Relaxed structures: La2Ni2GeSi

In La2Ni2GeSi, one Si atom in 4 was replaced by Zn or As. All runs used one cell of 24 atoms, in which the atoms and the lattice relaxed.

La2Ni2GeSi (P4mm), relaxed in BEEF-vdW (VASP):
{"group": "P4mm", "cell": {"a": 4.253, "c": 6.871}, "sites": [["Ge", "1b", 0.5, 0.5, 0.4929], ["La", "1a", 0, 0, 0.6226], ["La", "1b", 0.5, 0.5, 0.9962], ["Ni", "2c", 0, 0.5, 0.3023], ["Si", "1a", 0, 0, 0.1368]]}

La2Ni2GeSi (P4mm), relaxed in r2SCAN+rVV10+SOC (our DFT code):
{"group": "P4mm", "cell": {"a": 4.194, "c": 6.886}, "sites": [["Ge", "1b", 0.5, 0.5, 0.4874], ["La", "1a", 0, 0, 0.6191], ["La", "1b", 0.5, 0.5, 0.9994], ["Ni", "2c", 0, 0.5, 0.3029], ["Si", "1a", 0, 0, 0.1413]]}

La2Ni2GeSi (P4mm), relaxed in HISS (our DFT code):
{"group": "P4mm", "cell": {"a": 4.208, "c": 6.944}, "sites": [["Ge", "1a", 0, 0, 0.4809], ["La", "1a", 0, 0, 0.0028], ["La", "1b", 0.5, 0.5, 0.6156], ["Ni", "2c", 0, 0.5, 0.303], ["Si", "1b", 0.5, 0.5, 0.1478]]}

Zn substituting for Si in La2Ni2GeSi (P4mm), 1 in 4, relaxed in r2SCAN (our DFT code):
{"group": "I4mm", "cell": {"a": 8.45, "c": 13.928}, "sites": [["Ge", "8c", 0.2482, 0.2482, 0.5079], ["La", "2a", 0, 0, 0.4414], ["La", "2a", 0, 0, 0.9479], ["La", "4b", 0, 0.5, 0.4403], ["La", "8c", 0.2485, 0.2485, 0.7482], ["Ni", "8d", 0, 0.2483, 0.1004], ["Ni", "8d", 0, 0.2718, 0.5942], ["Si", "2a", 0, 0, 0.1813], ["Si", "4b", 0, 0.5, 0.1842], ["Zn", "2a", 0, 0, 0.6712]]}

Zn substituting for Si in La2Ni2GeSi (P4mm), 1 in 4, relaxed in PBEsol (our DFT code):
{"group": "I4mm", "cell": {"a": 8.348, "c": 13.701}, "sites": [["Ge", "8c", 0.2485, 0.2485, 0.5069], ["La", "2a", 0, 0, 0.4381], ["La", "2a", 0, 0, 0.9442], ["La", "4b", 0, 0.5, 0.4368], ["La", "8c", 0.2485, 0.2485, 0.7517], ["Ni", "8d", 0, 0.2489, 0.1], ["Ni", "8d", 0, 0.2699, 0.5946], ["Si", "2a", 0, 0, 0.182], ["Si", "4b", 0, 0.5, 0.1853], ["Zn", "2a", 0, 0, 0.6728]]}

Zn substituting for Si in La2Ni2GeSi (P4mm), 1 in 4, relaxed in BEEF-vdW (VASP):
{"group": "I4mm", "cell": {"a": 8.549, "c": 13.767}, "sites": [["Ge", "8c", 0.2481, 0.2481, 0.5046], ["La", "2a", 0, 0, 0.4386], ["La", "2a", 0, 0, 0.9454], ["La", "4b", 0, 0.5, 0.4364], ["La", "8c", 0.2499, 0.2499, 0.7513], ["Ni", "8d", 0, 0.2492, 0.1003], ["Ni", "8d", 0, 0.2722, 0.5945], ["Si", "2a", 0, 0, 0.1833], ["Si", "4b", 0, 0.5, 0.1877], ["Zn", "2a", 0, 0, 0.6755]]}

Zn substituting for Si in La2Ni2GeSi (P4mm), 1 in 4, relaxed in r2SCAN+rVV10+SOC (our DFT code):
{"group": "I4mm", "cell": {"a": 8.411, "c": 13.807}, "sites": [["Ge", "8c", 0.2484, 0.2484, 0.5073], ["La", "2a", 0, 0, 0.4402], ["La", "2a", 0, 0, 0.9458], ["La", "4b", 0, 0.5, 0.4388], ["La", "8c", 0.2484, 0.2484, 0.7498], ["Ni", "8d", 0, 0.2484, 0.1002], ["Ni", "8d", 0, 0.2705, 0.5945], ["Si", "2a", 0, 0, 0.1816], ["Si", "4b", 0, 0.5, 0.1846], ["Zn", "2a", 0, 0, 0.6725]]}

Zn substituting for Si in La2Ni2GeSi (P4mm), 1 in 4, relaxed in HSE06 (our DFT code):
{"group": "I4mm", "cell": {"a": 8.48, "c": 13.88}, "sites": [["Ge", "8c", 0.2463, 0.2463, 0.5099], ["La", "2a", 0, 0, 0.4376], ["La", "2a", 0, 0, 0.9512], ["La", "4b", 0, 0.5, 0.4395], ["La", "8c", 0.2489, 0.2489, 0.7481], ["Ni", "8d", 0, 0.2498, 0.1007], ["Ni", "8d", 0, 0.279, 0.5931], ["Si", "2a", 0, 0, 0.1816], ["Si", "4b", 0, 0.5, 0.1865], ["Zn", "2a", 0, 0, 0.6647]]}

As substituting for Si in La2Ni2GeSi (P4mm), 1 in 4, relaxed in r2SCAN (our DFT code):
{"group": "I4mm", "cell": {"a": 8.497, "c": 13.727}, "sites": [["As", "2a", 0, 0, 0.6873], ["Ge", "8c", 0.2491, 0.2491, 0.0059], ["La", "2a", 0, 0, 0.4471], ["La", "2a", 0, 0, 0.9421], ["La", "4b", 0, 0.5, 0.4408], ["La", "8c", 0.2491, 0.2491, 0.2476], ["Ni", "8d", 0, 0.2556, 0.0996], ["Ni", "8d", 0, 0.2662, 0.5952], ["Si", "2a", 0, 0, 0.18], ["Si", "4b", 0, 0.5, 0.1816]]}

As substituting for Si in La2Ni2GeSi (P4mm), 1 in 4, relaxed in PBEsol (our DFT code):
{"group": "I4mm", "cell": {"a": 8.373, "c": 13.548}, "sites": [["As", "2a", 0, 0, 0.6877], ["Ge", "8c", 0.2492, 0.2492, 0.0051], ["La", "2a", 0, 0, 0.4429], ["La", "2a", 0, 0, 0.9375], ["La", "4b", 0, 0.5, 0.4377], ["La", "8c", 0.2487, 0.2487, 0.2513], ["Ni", "8d", 0, 0.2541, 0.0987], ["Ni", "8d", 0, 0.2605, 0.5965], ["Si", "2a", 0, 0, 0.1795], ["Si", "4b", 0, 0.5, 0.1821]]}

As substituting for Si in La2Ni2GeSi (P4mm), 1 in 4, relaxed in BEEF-vdW (VASP):
{"group": "I4mm", "cell": {"a": 8.575, "c": 13.625}, "sites": [["As", "2a", 0, 0, 0.6913], ["Ge", "8c", 0.2493, 0.2493, 0.0028], ["La", "2a", 0, 0, 0.444], ["La", "2a", 0, 0, 0.9395], ["La", "4b", 0, 0.5, 0.4377], ["La", "8c", 0.2488, 0.2488, 0.2504], ["Ni", "8d", 0, 0.2544, 0.0995], ["Ni", "8d", 0, 0.2642, 0.5957], ["Si", "2a", 0, 0, 0.1824], ["Si", "4b", 0, 0.5, 0.184]]}

As substituting for Si in La2Ni2GeSi (P4mm), 1 in 4, relaxed in r2SCAN+rVV10+SOC (our DFT code):
{"group": "I4mm", "cell": {"a": 8.461, "c": 13.606}, "sites": [["As", "2a", 0, 0, 0.6878], ["Ge", "8c", 0.2491, 0.2491, 0.0054], ["La", "2a", 0, 0, 0.4452], ["La", "2a", 0, 0, 0.9404], ["La", "4b", 0, 0.5, 0.4394], ["La", "8c", 0.2492, 0.2492, 0.2491], ["Ni", "8d", 0, 0.2556, 0.0994], ["Ni", "8d", 0, 0.2653, 0.5953], ["Si", "2a", 0, 0, 0.1805], ["Si", "4b", 0, 0.5, 0.1821]]}

As substituting for Si in La2Ni2GeSi (P4mm), 1 in 4, relaxed in HSE06 (our DFT code):
{"group": "I4mm", "cell": {"a": 8.524, "c": 13.639}, "sites": [["As", "2a", 0, 0, 0.6873], ["Ge", "8c", 0.2489, 0.2489, 0.0074], ["La", "2a", 0, 0, 0.4461], ["La", "2a", 0, 0, 0.9417], ["La", "4b", 0, 0.5, 0.4407], ["La", "8c", 0.2494, 0.2494, 0.2476], ["Ni", "8d", 0, 0.259, 0.0995], ["Ni", "8d", 0, 0.2666, 0.5953], ["Si", "2a", 0, 0, 0.1796], ["Si", "4b", 0, 0.5, 0.1795]]}

As substituting for Si in La2Ni2GeSi (P4mm), 1 in 4, relaxed in HISS (our DFT code):
{"group": "I4mm", "cell": {"a": 8.53, "c": 13.58}, "sites": [["As", "2a", 0, 0, 0.6881], ["Ge", "8c", 0.2489, 0.2489, 0.0083], ["La", "2a", 0, 0, 0.4456], ["La", "2a", 0, 0, 0.9421], ["La", "4b", 0, 0.5, 0.4406], ["La", "8c", 0.2497, 0.2497, 0.2476], ["Ni", "8d", 0, 0.2613, 0.0995], ["Ni", "8d", 0, 0.268, 0.5947], ["Si", "2a", 0, 0, 0.1795], ["Si", "4b", 0, 0.5, 0.1788]]}
